Relaxed structures: NiSb2

Films of NiSb2 with (010) faces were cut to different thicknesses. Each has the bulk's composition, and bare surfaces. The in-plane lattice was held at the bulk's, and all atoms relaxed.

The (010) surface of NiSb2 (Pnnm), 9.5 Å film, relaxed in PBE (VASP):
9
Lattice="3.888 0 0 0 5.2336 0 0 0 21.1633" pbc="T T F"
Sb 0 3.677 6.522
Ni 1.944 2.482 7.613
Sb 0 0.898 8.142
Sb 1.944 3.79 9.717
Ni 0 0 10.582
Sb 1.944 1.443 11.446
Sb 0 4.336 13.021
Ni 1.944 2.752 13.55
Sb 0 1.557 14.641

The (010) surface of NiSb2 (Pnnm), 9.5 Å film, relaxed in LDA (CP2K):
9
Lattice="3.7983 0 0 0 5.1437 0 0 0 21.1633" pbc="T T F"
Sb 0 3.638 6.571
Ni 1.899 2.45 7.672
Sb 0 0.888 8.186
Sb 1.899 3.717 9.739
Ni 0 0 10.582
Sb 1.899 1.426 11.424
Sb 0 4.256 12.977
Ni 1.899 2.694 13.491
Sb 0 1.505 14.593
